Relaxed structures: Nb7Pt

In Nb7Pt, one Pt atom in 4 was replaced by Pd or Au. All runs used one cell of 32 atoms, in which the atoms and the lattice relaxed.

Nb7Pt (R-3m), relaxed in HSE06:
{"group": "R-3m", "cell": {"a": 9.294, "c": 11.125}, "sites": [["Nb", "6c", 0, 0, 0.1245], ["Nb", "18h", 0.0036, 0.5018, 0.1249], ["Nb", "18h", 0.0038, 0.5019, 0.6249], ["Pt", "6c", 0, 0, 0.3673]]}

Nb7Pt (R-3m), relaxed in HISS:
{"group": "R-3m", "cell": {"a": 9.293, "c": 11.112}, "sites": [["Nb", "6c", 0, 0, 0.1248], ["Nb", "18h", 0.0037, 0.5018, 0.625], ["Nb", "18h", 0.0044, 0.5022, 0.1247], ["Pt", "6c", 0, 0, 0.3675]]}

Pd substituting for Pt in Nb7Pt (R-3m), 1 in 4, relaxed in r2SCAN:
{"group": "R3m", "cell": {"a": 9.323, "c": 22.386}, "sites": [["Nb", "3a", 0, 0, 0.0624], ["Nb", "3a", 0, 0, 0.4376], ["Nb", "3a", 0, 0, 0.5622], ["Nb", "3a", 0, 0, 0.9378], ["Nb", "9b", 0.0033, 0.5016, 0.1877], ["Nb", "9b", 0.0034, 0.5017, 0.9375], ["Nb", "9b", 0.0035, 0.5017, 0.4374], ["Nb", "9b", 0.0035, 0.5017, 0.6875], ["Nb", "9b", 0.1678, 0.3357, 0.8959], ["Nb", "9b", 0.1685, 0.3369, 0.6457], ["Nb", "9b", 0.1685, 0.337, 0.3959], ["Nb", "9b", 0.1687, 0.3373, 0.1457], ["Pd", "3a", 0, 0, 0.1846], ["Pt", "3a", 0, 0, 0.3161], ["Pt", "3a", 0, 0, 0.6834], ["Pt", "3a", 0, 0, 0.8163]]}

Pd substituting for Pt in Nb7Pt (R-3m), 1 in 4, relaxed in PBEsol:
{"group": "R3m", "cell": {"a": 9.235, "c": 22.241}, "sites": [["Nb", "3a", 0, 0, 0.0624], ["Nb", "3a", 0, 0, 0.4377], ["Nb", "3a", 0, 0, 0.5621], ["Nb", "3a", 0, 0, 0.9378], ["Nb", "9b", 0.0027, 0.5014, 0.9374], ["Nb", "9b", 0.0028, 0.5014, 0.4372], ["Nb", "9b", 0.0032, 0.5016, 0.1877], ["Nb", "9b", 0.0034, 0.5017, 0.6876], ["Nb", "9b", 0.1676, 0.3352, 0.896], ["Nb", "9b", 0.1681, 0.3362, 0.3959], ["Nb", "9b", 0.1684, 0.3369, 0.6457], ["Nb", "9b", 0.1685, 0.337, 0.1457], ["Pd", "3a", 0, 0, 0.1849], ["Pt", "3a", 0, 0, 0.3159], ["Pt", "3a", 0, 0, 0.6837], ["Pt", "3a", 0, 0, 0.816]]}

Pd substituting for Pt in Nb7Pt (R-3m), 1 in 4, relaxed in HSE06:
{"group": "R3m", "cell": {"a": 9.298, "c": 22.24}, "sites": [["Nb", "3a", 0, 0, 0.0622], ["Nb", "3a", 0, 0, 0.4376], ["Nb", "3a", 0, 0, 0.5622], ["Nb", "3a", 0, 0, 0.9378], ["Nb", "9b", 0.0036, 0.5018, 0.9376], ["Nb", "9b", 0.0038, 0.5019, 0.4374], ["Nb", "9b", 0.0038, 0.5019, 0.1876], ["Nb", "9b", 0.004, 0.502, 0.6875], ["Nb", "9b", 0.1678, 0.3357, 0.8958], ["Nb", "9b", 0.1686, 0.3373, 0.3958], ["Nb", "9b", 0.1687, 0.3375, 0.6458], ["Nb", "9b", 0.1691, 0.3381, 0.1457], ["Pd", "3a", 0, 0, 0.1844], ["Pt", "3a", 0, 0, 0.3162], ["Pt", "3a", 0, 0, 0.6835], ["Pt", "3a", 0, 0, 0.8163]]}

Pd substituting for Pt in Nb7Pt (R-3m), 1 in 4, relaxed in HISS:
{"group": "R3m", "cell": {"a": 9.304, "c": 22.192}, "sites": [["Nb", "3a", 0, 0, 0.0623], ["Nb", "3a", 0, 0, 0.4374], ["Nb", "3a", 0, 0, 0.5624], ["Nb", "3a", 0, 0, 0.9377], ["Nb", "9b", 0.0036, 0.5018, 0.1876], ["Nb", "9b", 0.0039, 0.5019, 0.6875], ["Nb", "9b", 0.0043, 0.5021, 0.9377], ["Nb", "9b", 0.0046, 0.5023, 0.4375], ["Nb", "9b", 0.1682, 0.3363, 0.8958], ["Nb", "9b", 0.1687, 0.3374, 0.6458], ["Nb", "9b", 0.169, 0.3381, 0.3957], ["Nb", "9b", 0.1691, 0.3382, 0.1458], ["Pd", "3a", 0, 0, 0.1845], ["Pt", "3a", 0, 0, 0.3161], ["Pt", "3a", 0, 0, 0.6836], ["Pt", "3a", 0, 0, 0.8162]]}

Au substituting for Pt in Nb7Pt (R-3m), 1 in 4, relaxed in r2SCAN:
{"group": "R3m", "cell": {"a": 9.337, "c": 22.412}, "sites": [["Au", "3a", 0, 0, 0.1854], ["Nb", "3a", 0, 0, 0.0614], ["Nb", "3a", 0, 0, 0.4374], ["Nb", "3a", 0, 0, 0.5622], ["Nb", "3a", 0, 0, 0.9375], ["Nb", "9b", 0.0005, 0.5002, 0.563], ["Nb", "9b", 0.0033, 0.5017, 0.9375], ["Nb", "9b", 0.0036, 0.5018, 0.1877], ["Nb", "9b", 0.0038, 0.5019, 0.4372], ["Nb", "9b", 0.0039, 0.5019, 0.6875], ["Nb", "9b", 0.1684, 0.3368, 0.6457], ["Nb", "9b", 0.1686, 0.3372, 0.3958], ["Nb", "9b", 0.1696, 0.3392, 0.1454], ["Pt", "3a", 0, 0, 0.3169], ["Pt", "3a", 0, 0, 0.6835], ["Pt", "3a", 0, 0, 0.8163]]}

Au substituting for Pt in Nb7Pt (R-3m), 1 in 4, relaxed in PBEsol:
{"group": "R3m", "cell": {"a": 9.249, "c": 22.268}, "sites": [["Au", "3a", 0, 0, 0.1859], ["Nb", "3a", 0, 0, 0.0617], ["Nb", "3a", 0, 0, 0.4375], ["Nb", "3a", 0, 0, 0.5621], ["Nb", "3a", 0, 0, 0.9376], ["Nb", "9b", 0.0009, 0.5005, 0.563], ["Nb", "9b", 0.0025, 0.5013, 0.9374], ["Nb", "9b", 0.0033, 0.5017, 0.437], ["Nb", "9b", 0.0034, 0.5017, 0.1877], ["Nb", "9b", 0.0037, 0.5019, 0.6875], ["Nb", "9b", 0.1682, 0.3363, 0.3959], ["Nb", "9b", 0.1685, 0.3369, 0.6456], ["Nb", "9b", 0.1694, 0.3388, 0.1454], ["Pt", "3a", 0, 0, 0.3167], ["Pt", "3a", 0, 0, 0.6838], ["Pt", "3a", 0, 0, 0.8159]]}

Au substituting for Pt in Nb7Pt (R-3m), 1 in 4, relaxed in HSE06:
{"group": "R3m", "cell": {"a": 9.316, "c": 22.254}, "sites": [["Au", "3a", 0, 0, 0.1853], ["Nb", "3a", 0, 0, 0.0609], ["Nb", "3a", 0, 0, 0.4374], ["Nb", "3a", 0, 0, 0.5622], ["Nb", "3a", 0, 0, 0.9376], ["Nb", "9b", 0.0005, 0.5003, 0.5629], ["Nb", "9b", 0.0034, 0.5017, 0.9375], ["Nb", "9b", 0.0039, 0.5019, 0.4374], ["Nb", "9b", 0.0041, 0.502, 0.1876], ["Nb", "9b", 0.0046, 0.5023, 0.6874], ["Nb", "9b", 0.1687, 0.3373, 0.6458], ["Nb", "9b", 0.1688, 0.3375, 0.3958], ["Nb", "9b", 0.17, 0.3401, 0.1455], ["Pt", "3a", 0, 0, 0.3168], ["Pt", "3a", 0, 0, 0.6836], ["Pt", "3a", 0, 0, 0.8163]]}

Au substituting for Pt in Nb7Pt (R-3m), 1 in 4, relaxed in HISS:
{"group": "R3m", "cell": {"a": 9.324, "c": 22.204}, "sites": [["Au", "3a", 0, 0, 0.1853], ["Nb", "3a", 0, 0, 0.0609], ["Nb", "3a", 0, 0, 0.4371], ["Nb", "3a", 0, 0, 0.5624], ["Nb", "3a", 0, 0, 0.9374], ["Nb", "9b", 0.0001, 0.5, 0.5628], ["Nb", "9b", 0.0039, 0.502, 0.1876], ["Nb", "9b", 0.0042, 0.5021, 0.9377], ["Nb", "9b", 0.0043, 0.5022, 0.4375], ["Nb", "9b", 0.0045, 0.5023, 0.6874], ["Nb", "9b", 0.1685, 0.3371, 0.6458], ["Nb", "9b", 0.1692, 0.3383, 0.3957], ["Nb", "9b", 0.1701, 0.3402, 0.1456], ["Pt", "3a", 0, 0, 0.3166], ["Pt", "3a", 0, 0, 0.6837], ["Pt", "3a", 0, 0, 0.8162]]}
